Relaxed structures: Ni6V6O20Cl

A second Cl atom was put on O sites at different distances from the first, in Cl-doped Ni2V2O7. All runs used one cell of 33 atoms, in which the atoms and the lattice relaxed.

Ni6V6O20Cl (C2), spin-polarized, relaxed in r2SCAN:
{"group": "C2", "cell": {"a": 13.085, "b": 8.47, "c": 7.147, "beta": 90.57}, "sites": [["Cl", "2b", 0, 0.6979, 0.5], ["Ni", "2a", 0, 0.0203, 0], ["Ni", "2a", 0, 0.6563, 0], ["Ni", "4c", 0.1288, 0.5354, 0.6647], ["Ni", "4c", 0.1481, 0.1596, 0.665], ["O", "4c", 0.0007, 0.1621, 0.2245], ["O", "4c", 0.0031, 0.4849, 0.194], ["O", "4c", 0.0702, 0.8364, 0.1516], ["O", "4c", 0.107, 0.3435, 0.504], ["O", "4c", 0.1335, 0.9776, 0.4993], ["O", "4c", 0.1409, 0.6809, 0.8793], ["O", "4c", 0.1559, 0.0226, 0.8934], ["O", "4c", 0.1801, 0.3222, 0.1403], ["O", "4c", 0.2056, 0.6615, 0.4574], ["O", "4c", 0.2356, 0.3705, 0.7869], ["V", "4c", 0.0711, 0.327, 0.27], ["V", "4c", 0.1512, 0.8287, 0.3586], ["V", "4c", 0.1995, 0.8472, 0.9718]]}

Ni6V6O20Cl (C2), spin-polarized, relaxed in PBEsol:
{"group": "C2", "cell": {"a": 13.01, "b": 8.377, "c": 7.101, "beta": 90.53}, "sites": [["Cl", "2b", 0, 0.6936, 0.5], ["Ni", "2a", 0, 0.0182, 0], ["Ni", "2a", 0, 0.6579, 0], ["Ni", "4c", 0.1284, 0.5375, 0.6656], ["Ni", "4c", 0.1492, 0.1573, 0.6646], ["O", "4c", 0.0011, 0.1591, 0.7766], ["O", "4c", 0.0012, 0.4865, 0.1914], ["O", "4c", 0.0667, 0.8367, 0.1525], ["O", "4c", 0.106, 0.3434, 0.5099], ["O", "4c", 0.1309, 0.9792, 0.5006], ["O", "4c", 0.1402, 0.6832, 0.8804], ["O", "4c", 0.158, 0.0228, 0.8922], ["O", "4c", 0.1793, 0.3242, 0.1445], ["O", "4c", 0.2057, 0.6594, 0.4594], ["O", "4c", 0.237, 0.3714, 0.7897], ["V", "4c", 0.0674, 0.3266, 0.2752], ["V", "4c", 0.1487, 0.8278, 0.3588], ["V", "4c", 0.2042, 0.8471, 0.9698]]}

Ni6V6O19Cl2 (P1), close pair, spin-polarized, relaxed in r2SCAN (doubtful):
33
Lattice="-5.4109 -0.0683 -4.636 -4.3992 -4.2284 4.9244 -4.4131 4.4077 5.0643" pbc="T T T"
V -3.876 0.079 -3.047
Cl -5.984 1.19 -2.146
V -7.87 -0.176 -1.596
O -3.491 0.04 -1.316
O -7.01 -1.468 -1.145
Cl -8.153 1.622 -0.174
O -8.339 -2.721 0.897
O -5.075 1.337 1.042
O -5.353 -1.54 1.083
O -3.081 -0.105 1.335
O -9.297 3.255 1.621
O -9.53 0.003 1.751
V -5.208 -0.125 1.975
O -6.825 0.168 2.641
V -8.5 0.137 3.143
O -4.319 -0.457 3.515
O -11.27 -0.015 3.895
O -8.872 1.49 4.096
O -5.713 -2.897 4.19
O -8.632 -1.217 4.15
O -5.923 2.846 4.262
Ni -10.453 -1.517 4.922
Ni -7.61 -2.715 5.064
Ni -10.81 1.536 5.066
Ni -7.743 2.794 5.116
Ni -4.699 -1.578 5.293
Ni -4.854 1.791 5.499
O -6.622 -1.207 5.999
O -6.677 1.526 6.256
O -10.917 -0.157 6.493
V -6.884 0.06 7.113
O -8.5 -0.016 7.633
V -10.191 0.099 8.282

Ni6V6O19Cl2 (P1), close pair, spin-polarized, relaxed in PBEsol:
33
Lattice="-5.4232 -0.1495 -4.4771 -4.6306 -4.0659 4.9376 -4.6245 4.3633 5.2037" pbc="T T T"
Cl -6.183 0.853 -1.578
V -8.132 -0.342 -1.351
O -3.571 0.04 -1.103
O -7.405 -1.678 -0.765
Cl -8.439 1.578 -0.014
O -5.207 -1.516 0.975
O -5.094 1.314 1.237
O -9.055 -2.489 1.325
O -2.867 -0.2 1.416
O -9.923 0.049 1.921
O -9.501 3.212 1.862
V -5.455 -0.178 2.014
V -8.625 -3.911 2.094
O -7.107 -0.04 2.499
V -8.745 0.085 3.194
O -4.525 -0.428 3.536
O -8.89 -1.244 4.241
O -11.52 -0.043 4.175
O -8.955 1.477 4.164
O -6.076 -2.669 4.258
O -6.114 2.898 4.334
Ni -10.707 -1.593 4.964
Ni -7.885 -2.632 5.212
Ni -10.741 1.465 5.152
Ni -5.162 -1.31 5.302
Ni -7.964 2.8 5.26
Ni -5.075 1.876 5.593
O -6.998 -1.195 6.263
O -6.901 1.518 6.332
O -11.416 0.358 6.841
V -7.2 0.148 7.3
O -8.876 0.286 7.885
V -10.541 0.314 8.437

Ni6V6O19Cl2 (P1), middle pair, spin-polarized, relaxed in r2SCAN (doubtful):
33
Lattice="-5.4784 -0.1376 -4.8011 -4.3904 -4.0686 4.965 -4.3329 4.2244 5.1498" pbc="T T T"
V -3.884 -0.067 -2.813
Cl -6.226 0.772 -2.502
V -8.253 -0.327 -1.459
O -7.379 -1.692 -1.22
O -3.768 -0.206 -1.072
Ni -6.103 1.824 -0.452
O -7.892 0.876 -0.269
Ni -3.287 1.362 0.106
Ni -6.619 -2.773 0.199
Ni -3.739 -1.692 0.382
Ni -9.718 1.564 0.385
O -8.428 -2.695 1.112
O -5.67 -1.321 1.135
O -5.14 1.461 1.095
O -3.29 -0.081 1.617
O -8.83 2.779 1.683
O -9.825 0.034 1.787
V -5.361 0.029 2.084
O -7.053 0.405 2.752
V -8.661 0.107 3.198
O -4.581 2.885 3.675
O -4.518 -0.365 3.827
O -8.699 -1.446 3.879
Cl -11.706 -0.388 4.115
O -5.639 -2.94 4.216
O -9.111 1.232 4.402
Ni -4.738 -1.633 5.438
O -6.203 1.773 5.613
O -6.706 -1.103 5.845
V -6.41 0.357 6.643
O -10.775 0.091 6.918
O -8.146 1.012 7.119
V -9.44 0.294 8.079

Ni6V6O19Cl2 (P1), middle pair, spin-polarized, relaxed in PBEsol:
33
Lattice="-5.4165 -0.1606 -4.7567 -4.3651 -4.048 4.9267 -4.284 4.1933 5.1234" pbc="T T T"
V -3.85 -0.062 -2.81
Cl -6.143 0.802 -2.486
V -8.105 -0.347 -1.487
O -7.217 -1.709 -1.23
O -3.73 -0.225 -1.06
Ni -6.05 1.756 -0.444
O -7.806 0.846 -0.25
Ni -3.244 1.316 0.099
Ni -6.574 -2.767 0.209
Ni -3.722 -1.651 0.338
Ni -9.586 1.543 0.409
O -8.369 -2.654 1.081
O -5.58 -1.345 1.147
O -5.103 1.389 1.134
O -3.184 -0.122 1.537
O -8.749 2.742 1.668
O -9.776 0.04 1.813
V -5.351 0.012 2.121
O -6.984 0.321 2.763
V -8.622 0.062 3.228
O -4.466 -0.397 3.746
O -4.533 2.867 3.72
O -8.656 -1.492 3.909
Cl -11.542 -0.406 4.097
O -5.676 -2.899 4.218
O -9.007 1.203 4.435
Ni -4.735 -1.601 5.377
O -6.184 1.668 5.47
O -6.696 -1.072 5.794
V -6.367 0.379 6.575
O -10.654 0.085 6.877
O -8.004 1.002 7.178
V -9.364 0.299 8.075

Ni6V6O19Cl2 (P1), far pair, spin-polarized, relaxed in r2SCAN (doubtful):
33
Lattice="-5.4397 0.0017 -4.8482 -4.333 -4.1501 5.1138 -4.3229 4.1238 5.0968" pbc="T T T"
V -3.803 -0.031 -3.077
Cl -5.898 1.091 -2.094
V -7.93 -0.022 -1.583
O -7.241 -1.478 -1.28
O -3.238 -0.228 -1.312
O -8.034 1.299 -0.363
Ni -6.483 2.518 -0.191
Ni -3.612 -1.605 0.302
Ni -9.817 1.4 0.54
O -5.084 1.53 0.61
O -5.589 -1.286 0.907
O -8.323 -2.782 1.033
Ni -10.121 -1.868 1.049
O -3.294 0.037 1.526
O -9.108 2.866 1.586
V -5.293 0.17 1.694
O -9.445 -0.143 1.845
O -6.868 0.843 2.426
V -8.262 0.098 3.11
O -7.811 -1.383 3.716
Cl -4.746 -0.577 3.932
O -11.479 -0.09 3.872
O -5.027 2.523 3.876
O -8.89 1.107 4.382
O -5.532 -3.242 4.7
Ni -10.837 1.368 5.049
Ni -7.505 -2.696 5.146
O -6.327 1.41 6.083
O -6.643 -1.317 6.331
O -10.779 -0.371 6.628
V -6.809 0.148 7.174
O -8.488 0.478 7.494
V -9.897 -0.186 8.475

Ni6V6O19Cl2 (P1), far pair, spin-polarized, relaxed in PBEsol:
33
Lattice="-5.3423 0.03 -4.8848 -4.3177 -4.2209 5.2464 -4.2412 3.9737 5.1063" pbc="T T T"
V -3.676 -0.002 -3.252
Cl -5.829 1.17 -2.203
V -7.725 0.01 -1.594
O -3.166 0.008 -1.519
O -7.043 -1.431 -1.219
O -7.884 1.15 -0.31
O -5.013 1.33 0.496
Ni -9.712 1.302 0.562
Ni -3.662 -1.807 0.737
O -8.202 -2.783 1.029
O -5.557 -1.403 1.046
Ni -9.978 -1.908 1.069
O -3.235 -0.04 1.647
O -8.989 2.754 1.552
V -5.2 0.12 1.687
O -9.318 -0.217 1.904
O -6.676 0.663 2.482
V -8.168 0.007 3.2
O -7.763 -1.46 3.85
O -4.993 2.355 3.943
Cl -4.635 -0.666 3.987
O -11.305 -0.249 3.95
O -8.747 1.031 4.468
O -5.495 -3.317 4.892
Ni -10.651 -1.766 4.956
Ni -10.702 1.217 5.092
Ni -7.419 -2.815 5.202
O -6.236 1.256 6.22
O -6.633 -1.466 6.411
O -10.603 -0.686 6.625
V -6.756 -0.014 7.287
O -8.44 0.265 7.693
V -9.809 -0.401 8.647

Ni2V2O7 (C2), spin-polarized, relaxed in r2SCAN:
{"group": "C2", "cell": {"a": 12.88, "b": 8.411, "c": 7.066, "beta": 90.16}, "sites": [["Ni", "2a", 0, 0.0213, 0], ["Ni", "2a", 0, 0.6615, 0], ["Ni", "4c", 0.1412, 0.5282, 0.6769], ["Ni", "4c", 0.1595, 0.1593, 0.6683], ["O", "2b", 0, 0.7239, 0.5], ["O", "4c", 0.0001, 0.4977, 0.7945], ["O", "4c", 0.0044, 0.1698, 0.7784], ["O", "4c", 0.0619, 0.8396, 0.1601], ["O", "4c", 0.107, 0.3419, 0.5091], ["O", "4c", 0.1274, 0.9769, 0.5073], ["O", "4c", 0.1478, 0.6778, 0.8974], ["O", "4c", 0.157, 0.0193, 0.9072], ["O", "4c", 0.1763, 0.3311, 0.141], ["O", "4c", 0.1982, 0.6562, 0.4601], ["O", "4c", 0.2384, 0.3574, 0.7838], ["V", "4c", 0.0653, 0.3332, 0.2774], ["V", "4c", 0.1132, 0.8094, 0.3931], ["V", "4c", 0.2076, 0.8462, 0.9846]]}

Ni2V2O7 (C2), spin-polarized, relaxed in PBEsol:
{"group": "C2", "cell": {"a": 12.76, "b": 8.342, "c": 7.01, "beta": 91.13}, "sites": [["Ni", "2a", 0, 0.3372, 0], ["Ni", "2a", 0, 0.9798, 0], ["Ni", "4c", 0.1413, 0.4731, 0.3213], ["Ni", "4c", 0.1584, 0.8412, 0.3318], ["O", "2b", 0, 0.2785, 0.5], ["O", "4c", 0.0003, 0.5002, 0.2019], ["O", "4c", 0.0042, 0.8331, 0.2193], ["O", "4c", 0.0617, 0.1603, 0.8408], ["O", "4c", 0.1062, 0.6582, 0.4857], ["O", "4c", 0.1249, 0.0216, 0.4879], ["O", "4c", 0.1469, 0.3233, 0.1051], ["O", "4c", 0.1565, 0.9771, 0.094], ["O", "4c", 0.1765, 0.6679, 0.859], ["O", "4c", 0.2006, 0.3466, 0.5353], ["O", "4c", 0.2401, 0.6421, 0.2221], ["V", "4c", 0.0635, 0.6667, 0.72], ["V", "4c", 0.1157, 0.1907, 0.6052], ["V", "4c", 0.2052, 0.1529, 0.0132]]}
